Relaxed structures: HfSiO4

In HfSiO4, a fraction x of the Si atoms was replaced by Ge. Every composition used one cell of 12 atoms with 2 of these sites, and the atoms and the lattice relaxed.

HfSiO4 (I41/amd), relaxed in r2SCAN (our DFT code):
{"group": "I4_1/amd", "origin": 2, "cell": {"a": 6.582, "c": 5.972}, "sites": [["Hf", "4b", 0, 0.25, 0.375], ["O", "16h", 0, 0.0654, 0.6949], ["Si", "4a", 0, 0.25, 0.875]]}

HfSiO4 (I41/amd), relaxed in r2SCAN+D3(BJ)-ATM (our DFT code):
{"group": "I4_1/amd", "origin": 2, "cell": {"a": 6.571, "c": 5.965}, "sites": [["Hf", "4b", 0, 0.25, 0.375], ["O", "16h", 0, 0.0652, 0.6949], ["Si", "4a", 0, 0.25, 0.875]]}

HfSiO4 (I41/amd), relaxed in MS1 (VASP):
{"group": "I4_1/amd", "origin": 2, "cell": {"a": 6.571, "c": 5.973}, "sites": [["Hf", "4b", 0, 0.25, 0.375], ["O", "16h", 0, 0.0652, 0.6938], ["Si", "4a", 0, 0.25, 0.875]]}

Hf2SiGeO8 (I-4m2), relaxed in r2SCAN (our DFT code):
{"group": "I-4m2", "cell": {"a": 6.632, "c": 6.111}, "sites": [["Ge", "2b", 0, 0, 0.5], ["Hf", "2a", 0, 0, 0], ["Hf", "2c", 0, 0.5, 0.25], ["O", "8i", 0, 0.1891, 0.3044], ["O", "8i", 0, 0.3167, 0.928], ["Si", "2d", 0, 0.5, 0.75]]}

Hf2SiGeO8 (I-4m2), relaxed in r2SCAN+D3(BJ)-ATM (our DFT code):
{"group": "I-4m2", "cell": {"a": 6.621, "c": 6.105}, "sites": [["Ge", "2b", 0, 0, 0.5], ["Hf", "2a", 0, 0, 0], ["Hf", "2c", 0, 0.5, 0.25], ["O", "8i", 0, 0.1892, 0.3045], ["O", "8i", 0, 0.3166, 0.928], ["Si", "2d", 0, 0.5, 0.75]]}

Hf2SiGeO8 (I-4m2), relaxed in MS1 (VASP):
{"group": "I-4m2", "cell": {"a": 6.621, "c": 6.108}, "sites": [["Ge", "2b", 0, 0, 0.5], ["Hf", "2a", 0, 0, 0], ["Hf", "2c", 0, 0.5, 0.25], ["O", "8i", 0, 0.189, 0.3035], ["O", "8i", 0, 0.3165, 0.9292], ["Si", "2d", 0, 0.5, 0.75]]}

HfGeO4 (I41/amd), relaxed in r2SCAN (our DFT code):
{"group": "I4_1/amd", "origin": 2, "cell": {"a": 6.671, "c": 6.258}, "sites": [["Ge", "4a", 0, 0.25, 0.875], ["Hf", "4b", 0, 0.25, 0.375], ["O", "16h", 0, 0.0624, 0.6815]]}

HfGeO4 (I41/amd), relaxed in LDA (our DFT code):
{"group": "I4_1/amd", "origin": 2, "cell": {"a": 6.611, "c": 6.201}, "sites": [["Ge", "4a", 0, 0.25, 0.875], ["Hf", "4b", 0, 0.25, 0.375], ["O", "16h", 0, 0.0626, 0.6789]]}

HfGeO4 (I41/amd), relaxed in r2SCAN+D3(BJ)-ATM (our DFT code):
{"group": "I4_1/amd", "origin": 2, "cell": {"a": 6.66, "c": 6.252}, "sites": [["Ge", "4a", 0, 0.25, 0.875], ["Hf", "4b", 0, 0.25, 0.375], ["O", "16h", 0, 0.0623, 0.6815]]}

HfGeO4 (I41/amd), relaxed in MS1 (VASP):
{"group": "I4_1/amd", "origin": 2, "cell": {"a": 6.661, "c": 6.25}, "sites": [["Ge", "4a", 0, 0.25, 0.875], ["Hf", "4b", 0, 0.25, 0.375], ["O", "16h", 0, 0.0626, 0.6802]]}
